Relaxed structures: Ni9Ga2As

One point defect at a time was put into Ni9Ga2As: Ni vacancy (site 4 of 4); C interstitial. The perfect cell has 48 atoms. Its lattice was held, and the atoms relaxed.

Ni9Ga2As (P4/mmm), spin-polarized, relaxed in PBEsol:
{"group": "P4/mmm", "cell": {"a": 3.525, "c": 10.616}, "sites": [["As", "1c", 0.5, 0.5, 0], ["Ga", "2h", 0.5, 0.5, 0.3356], ["Ni", "1a", 0, 0, 0], ["Ni", "2e", 0, 0.5, 0.5], ["Ni", "2g", 0, 0, 0.332], ["Ni", "4i", 0, 0.5, 0.1656]]}

A neutral Ni vacancy (site 4 of 4) in Ni9Ga2As (P4/mmm), 48-atom cell, spin-polarized, relaxed in PBEsol:
{"group": "Imm2", "cell": {"a": 7.05, "b": 7.05, "c": 21.232}, "sites": [["As", "4d", 0, 0.2468, 0.252], ["As", "4d", 0, 0.251, 0.7504], ["Ga", "4d", 0, 0.2449, 0.4163], ["Ga", "4d", 0, 0.25, 0.5821], ["Ga", "4d", 0, 0.2501, 0.9172], ["Ga", "4d", 0, 0.2501, 0.0825], ["Ni", "2a", 0, 0, 0.167], ["Ni", "2a", 0, 0, 0.4992], ["Ni", "2a", 0, 0, 0.6671], ["Ni", "2a", 0, 0, 0.8327], ["Ni", "2a", 0, 0, 0.9995], ["Ni", "2b", 0, 0.5, 0.0004], ["Ni", "2b", 0, 0.5, 0.1691], ["Ni", "2b", 0, 0.5, 0.3334], ["Ni", "2b", 0, 0.5, 0.4993], ["Ni", "2b", 0, 0.5, 0.6674], ["Ni", "2b", 0, 0.5, 0.8318], ["Ni", "4c", 0.2433, 0, 0.2507], ["Ni", "4c", 0.2491, 0.5, 0.4157], ["Ni", "4c", 0.2493, 0, 0.7504], ["Ni", "4c", 0.2497, 0.5, 0.0842], ["Ni", "4c", 0.2499, 0.5, 0.915], ["Ni", "4c", 0.25, 0.5, 0.5838], ["Ni", "8e", 0.2464, 0.2481, 0.3327], ["Ni", "8e", 0.2499, 0.2499, 0.4995], ["Ni", "8e", 0.2499, 0.2495, 0.1677]]}

A neutral Ni vacancy (site 4 of 4) in Ni9Ga2As (P4/mmm), 48-atom cell, spin-polarized, relaxed in r2SCAN (doubtful):
{"group": "Imm2", "cell": {"a": 7.069, "b": 7.069, "c": 21.303}, "sites": [["As", "4d", 0, 0.2467, 0.2523], ["As", "4d", 0, 0.2511, 0.7508], ["Ga", "4d", 0, 0.2451, 0.4164], ["Ga", "4d", 0, 0.2494, 0.9169], ["Ga", "4d", 0, 0.2501, 0.582], ["Ga", "4d", 0, 0.2501, 0.0827], ["Ni", "2a", 0, 0, 0.1668], ["Ni", "2a", 0, 0, 0.4991], ["Ni", "2a", 0, 0, 0.6667], ["Ni", "2a", 0, 0, 0.833], ["Ni", "2a", 0, 0, 0.9996], ["Ni", "2b", 0, 0.5, 0.0006], ["Ni", "2b", 0, 0.5, 0.1687], ["Ni", "2b", 0, 0.5, 0.3339], ["Ni", "2b", 0, 0.5, 0.4995], ["Ni", "2b", 0, 0.5, 0.6664], ["Ni", "2b", 0, 0.5, 0.8327], ["Ni", "4c", 0.2448, 0, 0.2504], ["Ni", "4c", 0.2491, 0.5, 0.416], ["Ni", "4c", 0.2492, 0.5, 0.9156], ["Ni", "4c", 0.2493, 0, 0.7504], ["Ni", "4c", 0.2495, 0, 0.0834], ["Ni", "4c", 0.2498, 0.5, 0.0839], ["Ni", "8e", 0.2458, 0.2479, 0.3331], ["Ni", "8e", 0.2498, 0.25, 0.9996], ["Ni", "8e", 0.25, 0.2504, 0.667]]}

A neutral C interstitial in Ni9Ga2As (P4/mmm), 48-atom cell, spin-polarized, relaxed in PBEsol:
{"group": "I4mm", "cell": {"a": 7.05, "c": 21.232}, "sites": [["As", "8c", 0.2433, 0.2433, 0.496], ["C", "2a", 0, 0, 0.0867], ["Ga", "8c", 0.2451, 0.2451, 0.6697], ["Ga", "8c", 0.2494, 0.2494, 0.8318], ["Ni", "2a", 0, 0, 0.1712], ["Ni", "2a", 0, 0, 0.333], ["Ni", "2a", 0, 0, 0.499], ["Ni", "2a", 0, 0, 0.6662], ["Ni", "2a", 0, 0, 0.8349], ["Ni", "2a", 0, 0, 0.9993], ["Ni", "4b", 0, 0.5, 0.167], ["Ni", "4b", 0, 0.5, 0.334], ["Ni", "4b", 0, 0.5, 0.4997], ["Ni", "8d", 0, 0.248, 0.5823], ["Ni", "8d", 0, 0.2496, 0.751], ["Ni", "8d", 0, 0.2501, 0.4155], ["Ni", "8d", 0, 0.2502, 0.9174], ["Ni", "8d", 0, 0.2517, 0.2506], ["Ni", "8d", 0, 0.2592, 0.0834]]}

A neutral C interstitial in Ni9Ga2As (P4/mmm), 48-atom cell, spin-polarized, relaxed in r2SCAN (doubtful):
{"group": "I4mm", "cell": {"a": 7.069, "c": 21.303}, "sites": [["As", "8c", 0.2431, 0.2431, 0.4963], ["C", "2a", 0, 0, 0.0869], ["Ga", "8c", 0.2448, 0.2448, 0.6697], ["Ga", "8c", 0.2494, 0.2494, 0.8317], ["Ni", "2a", 0, 0, 0.1713], ["Ni", "2a", 0, 0, 0.3328], ["Ni", "2a", 0, 0, 0.499], ["Ni", "2a", 0, 0, 0.6664], ["Ni", "2a", 0, 0, 0.8345], ["Ni", "2a", 0, 0, 0.9993], ["Ni", "4b", 0, 0.5, 0.1672], ["Ni", "4b", 0, 0.5, 0.3337], ["Ni", "4b", 0, 0.5, 0.4996], ["Ni", "8d", 0, 0.2481, 0.5826], ["Ni", "8d", 0, 0.2496, 0.7511], ["Ni", "8d", 0, 0.2501, 0.9168], ["Ni", "8d", 0, 0.2501, 0.4151], ["Ni", "8d", 0, 0.2516, 0.2508], ["Ni", "8d", 0, 0.2589, 0.0836]]}
